Relaxed structures: TiC

In TiC, a fraction x of the C atoms was replaced by N. Every composition used one cell of 8 atoms with 4 of these sites, and the atoms and the lattice relaxed.

Ti4C3N (Pm-3m), relaxed in LDA (Quantum ESPRESSO):
{"group": "Pm-3m", "cell": {"a": 4.238}, "sites": [["C", "3d", 0, 0, 0.5], ["N", "1b", 0.5, 0.5, 0.5], ["Ti", "1a", 0, 0, 0], ["Ti", "3c", 0, 0.5, 0.5]]}

Ti2CN (P4/mmm), relaxed in PBEsol (VASP):
{"group": "P4/mmm", "cell": {"a": 3.005, "c": 4.244}, "sites": [["C", "1c", 0.5, 0.5, 0], ["N", "1b", 0, 0, 0.5], ["Ti", "1a", 0, 0, 0], ["Ti", "1d", 0.5, 0.5, 0.5]]}

Ti2CN (P4/mmm), relaxed in LDA (Quantum ESPRESSO):
{"group": "P4/mmm", "cell": {"a": 2.982, "c": 4.212}, "sites": [["C", "1c", 0.5, 0.5, 0], ["N", "1b", 0, 0, 0.5], ["Ti", "1a", 0, 0, 0], ["Ti", "1d", 0.5, 0.5, 0.5]]}

Ti4CN3 (Pm-3m), relaxed in PBEsol (VASP):
{"group": "Pm-3m", "cell": {"a": 4.226}, "sites": [["C", "1a", 0, 0, 0], ["N", "3c", 0, 0.5, 0.5], ["Ti", "1b", 0.5, 0.5, 0.5], ["Ti", "3d", 0, 0, 0.5]]}

Ti4CN3 (Pm-3m), relaxed in LDA (Quantum ESPRESSO):
{"group": "Pm-3m", "cell": {"a": 4.194}, "sites": [["C", "1a", 0, 0, 0], ["N", "3c", 0, 0.5, 0.5], ["Ti", "1b", 0.5, 0.5, 0.5], ["Ti", "3d", 0, 0, 0.5]]}
